Relaxed structures: ScN

In ScN, a fraction x of the N atoms was replaced by As. Every composition used one cell of 8 atoms with 4 of these sites, and the atoms and the lattice relaxed.

Sc4AsN3 (Pm-3m), unstable to distortion according to a learned potential, relaxed in PBEsol (VASP):
{"group": "Pm-3m", "cell": {"a": 4.763}, "sites": [["As", "1b", 0.5, 0.5, 0.5], ["N", "3d", 0, 0, 0.5], ["Sc", "1a", 0, 0, 0], ["Sc", "3c", 0, 0.5, 0.5]]}

Sc4AsN3 (Pm-3m), unstable to distortion according to a learned potential, relaxed in r2SCAN-L (VASP):
{"group": "Pm-3m", "cell": {"a": 4.798}, "sites": [["As", "1b", 0.5, 0.5, 0.5], ["N", "3d", 0, 0, 0.5], ["Sc", "1a", 0, 0, 0], ["Sc", "3c", 0, 0.5, 0.5]]}

Sc2AsN (P4/mmm), relaxed in r2SCAN (VASP):
{"group": "P4/mmm", "cell": {"a": 3.574, "c": 5.097}, "sites": [["As", "1b", 0, 0, 0.5], ["N", "1c", 0.5, 0.5, 0], ["Sc", "1a", 0, 0, 0], ["Sc", "1d", 0.5, 0.5, 0.5]]}

Sc2AsN (P4/mmm), relaxed in r2SCAN-L (VASP):
{"group": "P4/mmm", "cell": {"a": 3.569, "c": 5.082}, "sites": [["As", "1b", 0, 0, 0.5], ["N", "1c", 0.5, 0.5, 0], ["Sc", "1a", 0, 0, 0], ["Sc", "1d", 0.5, 0.5, 0.5]]}

Sc4As3N (Pm-3m), unstable to distortion according to a learned potential, relaxed in r2SCAN-L (VASP):
{"group": "Pm-3m", "cell": {"a": 5.28}, "sites": [["As", "3c", 0, 0.5, 0.5], ["N", "1a", 0, 0, 0], ["Sc", "1b", 0.5, 0.5, 0.5], ["Sc", "3d", 0, 0, 0.5]]}

ScAs (Fm-3m), relaxed in r2SCAN (VASP):
{"group": "Fm-3m", "cell": {"a": 5.484}, "sites": [["As", "4b", 0, 0, 0.5], ["Sc", "4a", 0, 0, 0]]}

ScAs (Fm-3m), relaxed in r2SCAN-L (VASP):
{"group": "Fm-3m", "cell": {"a": 5.47}, "sites": [["As", "4b", 0, 0, 0.5], ["Sc", "4a", 0, 0, 0]]}
